Ir2GeSi (P4/nmm)

Ir2GeSi was modelled from Ni2GeSi (Pmmn; itself made from NiSi by substitution) by replacing Ni by Ir.

How was it computed?
The geometry is from r2SCAN (VASP, 500 eV cutoff) under symmetry constraints. Single-point runs followed with the hybrid HSE06 (VASP). Values from PBEsol (Quantum ESPRESSO) and the machine-learned potential PET-OMat-S follow a separate relaxation.

Computing times, on virtual CPUs of a shared Intel Xeon server
Method | k-points | One run
r2SCAN (VASP) | 12×12×4 | not given
PBEsol (Quantum ESPRESSO) | 12×12×4 | 1.7 min on 8 CPUs
rSCAN (VASP) | 12×12×4 | not given
mBEEF (VASP) | 12×12×4 | not given
HSE06 (VASP) | 10×10×4 | not given
PET-OMat-S | n/a | under 1 s on 1 CPU
One run is the wall time to compute the 8-atom cell from scratch, at fixed geometry with those k-points, plus any analysis of its bands, orbitals and charges, which differs between methods. HSE06 (VASP) takes its exact exchange from every second k-point along each axis.

A machine-learned potential finds that this structure, once disturbed, distorts and gains at least 62 meV per atom. HSE06 tends to make a metal's bands too wide and its moments too large, so a GGA is often nearer to measurement. The density of states is a broadened average over interpolated bands, and can be 20% or more from the value at the Fermi level itself.

What does the calculation predict?
Formation energy (eV/atom): r2SCAN gives −0.254, PBEsol gives −0.290, PET-OMat-S gives −0.266
Volume per atom (Å³): r2SCAN gives 14.53, PBEsol gives 14.28, PET-OMat-S gives 14.78
Density of states at E_F (states/eV per atom): r2SCAN gives 0.64, HSE06 gives 0.48, PBEsol gives 0.72

It has no band gap in r2SCAN, and the states at the Fermi level are mainly Ir d. It has none in HSE06 either.

What is known of its stability?
At 0 K, PET-OMat-S finds it unstable against strain.

Where are the atoms?
The crystal is tetragonal (P4/nmm). Its primitive cell in extended XYZ format, in Å:
8
Lattice="3.326 0 0 0 3.326 0 0 0 10.5061" pbc="T T T"
Si 1.663 1.663 4.449
Si 0 0 6.057
Ir 0 0 3.667
Ir 1.663 1.663 1.699
Ir 0 0 8.807
Ir 1.663 1.663 6.839
Ge 0 0 0.853
Ge 1.663 1.663 9.653